Relaxed structures: FeCo2PdNi4

In FeCo2PdNi4, one Ni atom in 16 (next to 4 Co, 4 Ni and 4 Pd) was replaced by Ge or Au. All runs used one cell of 32 atoms, in which the atoms and the lattice relaxed.

Ge substituting for Ni (next to 4 Co, 4 Ni and 4 Pd) in FeCo2PdNi4 (P-4m2), 1 in 16, spin-polarized, relaxed in r2SCAN:
{"group": "I-4m2", "cell": {"a": 7.232, "c": 14.042}, "sites": [["Co", "8i", 0, 0.2506, 0.3687], ["Co", "8i", 0, 0.2564, 0.8672], ["Fe", "2c", 0, 0.5, 0.25], ["Fe", "2d", 0, 0.5, 0.75], ["Fe", "4e", 0, 0, 0.2496], ["Ge", "2a", 0, 0, 0], ["Ni", "2b", 0, 0, 0.5], ["Ni", "4f", 0, 0.5, 0.0008], ["Ni", "8h", 0.25, 0.25, 0.75], ["Ni", "8i", 0, 0.2472, 0.6288], ["Ni", "8i", 0, 0.2514, 0.1302], ["Pd", "8g", 0.2491, 0.2491, 0.5]]}

Ge substituting for Ni (next to 4 Co, 4 Ni and 4 Pd) in FeCo2PdNi4 (P-4m2), 1 in 16, spin-polarized, relaxed in PBEsol:
{"group": "I-4m2", "cell": {"a": 7.105, "c": 14.126}, "sites": [["Co", "8i", 0, 0.2512, 0.3693], ["Co", "8i", 0, 0.2565, 0.868], ["Fe", "2c", 0, 0.5, 0.25], ["Fe", "2d", 0, 0.5, 0.75], ["Fe", "4e", 0, 0, 0.2498], ["Ge", "2a", 0, 0, 0], ["Ni", "2b", 0, 0, 0.5], ["Ni", "4f", 0, 0.5, 0.5003], ["Ni", "8h", 0.25, 0.25, 0.25], ["Ni", "8i", 0, 0.2472, 0.6304], ["Ni", "8i", 0, 0.2513, 0.1318], ["Pd", "8g", 0.2493, 0.2493, 0.5]]}

Au substituting for Ni (next to 4 Co, 4 Ni and 4 Pd) in FeCo2PdNi4 (P-4m2), 1 in 16, spin-polarized, relaxed in r2SCAN:
{"group": "I-4m2", "cell": {"a": 7.33, "c": 13.861}, "sites": [["Au", "2a", 0, 0, 0], ["Co", "8i", 0, 0.2485, 0.367], ["Co", "8i", 0, 0.2583, 0.8666], ["Fe", "2c", 0, 0.5, 0.25], ["Fe", "2d", 0, 0.5, 0.75], ["Fe", "4e", 0, 0, 0.2479], ["Ni", "2b", 0, 0, 0.5], ["Ni", "4f", 0, 0.5, 0.5006], ["Ni", "8h", 0.2496, 0.2504, 0.75], ["Ni", "8i", 0, 0.248, 0.6296], ["Ni", "8i", 0, 0.2587, 0.1302], ["Pd", "8g", 0.2436, 0.2436, 0.5]]}

Au substituting for Ni (next to 4 Co, 4 Ni and 4 Pd) in FeCo2PdNi4 (P-4m2), 1 in 16, spin-polarized, relaxed in PBEsol:
{"group": "I-4m2", "cell": {"a": 7.173, "c": 14.039}, "sites": [["Au", "2a", 0, 0, 0], ["Co", "8i", 0, 0.2491, 0.3684], ["Co", "8i", 0, 0.259, 0.8678], ["Fe", "2c", 0, 0.5, 0.25], ["Fe", "2d", 0, 0.5, 0.75], ["Fe", "4e", 0, 0, 0.2477], ["Ni", "2b", 0, 0, 0.5], ["Ni", "4f", 0, 0.5, 0.5], ["Ni", "8h", 0.2498, 0.2502, 0.25], ["Ni", "8i", 0, 0.2476, 0.6316], ["Ni", "8i", 0, 0.2572, 0.1317], ["Pd", "8g", 0.2426, 0.2426, 0.5]]}
